Relaxed structures: GaB3P4

One point defect at a time was put into GaB3P4: P vacancy; Ga vacancy. The perfect cell has 32 atoms. Its lattice was held, and the atoms relaxed.

A neutral P vacancy in GaB3P4 (P-43m), 32-atom cell, spin-polarized, relaxed in PBE (VASP):
{"group": "R3m", "cell": {"a": 13.57, "c": 8.31}, "sites": [["B", "9b", 0.0812, 0.1624, 0.6649], ["B", "9b", 0.1834, 0.0917, 0.3241], ["B", "18c", 0.0869, 0.4182, 0.6624], ["Ga", "3a", 0, 0, 0.1267], ["Ga", "9b", 0.0008, 0.5004, 0.9945], ["P", "9b", 0.0018, 0.5009, 0.2661], ["P", "9b", 0.0823, 0.1646, 0.9226], ["P", "9b", 0.1523, 0.0762, 0.5639], ["P", "18c", 0.087, 0.4064, 0.9038]]}

A neutral Ga vacancy in GaB3P4 (P-43m), 32-atom cell, relaxed in PBE (VASP):
{"group": "I-43m", "cell": {"a": 9.596}, "sites": [["B", "24g", 0.0024, 0.2463, 0.2463], ["Ga", "6b", 0, 0, 0.5], ["P", "8c", 0.1222, 0.1222, 0.8778], ["P", "24g", 0.1343, 0.3639, 0.6361]]}
